Computed properties of In6Al2N3As5 (R3m)

This crystal was modelled from In6Al2P3As5 (R3m; itself made from InAs by substitution) by replacing P by N.

We optimised the atoms and lattice with plane-wave r2SCAN in VASP, keeping the symmetry. For comparison we relaxed it with PBEsol (VASP) and the machine-learned potential PET-OMat-S.

Computing times, on virtual CPUs of a shared AMD EPYC server
Method | k-points | One run
r2SCAN (VASP) | 8×8×8 | 6.6 min on 16 CPUs
PBEsol (VASP) | 8×8×8 | 4.1 min on 16 CPUs
PET-OMat-S | n/a | under 1 s on 1 CPU
One run is the wall time to compute the 16-atom cell from scratch, at fixed geometry with those k-points, plus any analysis of its bands, orbitals and charges, which differs between methods.

A machine-learned potential finds that this structure, once disturbed, distorts and gains at least 66 meV per atom. The density of states is a broadened average over interpolated bands, and can be 20% or more from the value at the Fermi level itself.

Method | Formation energy (eV/atom) | Volume per atom (Å³) | Density of states within 0.4 eV of E_F (states/eV per atom)
r2SCAN | −0.164 | 21.79 | 0.09
PBEsol | −0.027 | 21.59 | 0.12
PET-OMat-S | −0.028 | 22.54 | n/a

It has no band gap in r2SCAN.

At 0 K, PET-OMat-S finds it unstable against strain.

Trigonal, R3m (No. 160, hexagonal axes), with a = 3.924 Å, c = 78.458 Å
Al 3a (0, 0, 0.6661), 3a (0, 0, 0.1469)
N 3a (0, 0, 0.0048), 3a (0, 0, 0.1232), 3a (0, 0, 0.3731)
As 3a (0, 0, 0.6350), 3a (0, 0, 0.2540), 3a (0, 0, 0.8730), 3a (0, 0, 0.4917), 3a (0, 0, 0.7488)
In 3a (0, 0, 0.2872), 3a (0, 0, 0.9060), 3a (0, 0, 0.5248), 3a (0, 0, 0.7822), 3a (0, 0, 0.4006), 3a (0, 0, 0.0325)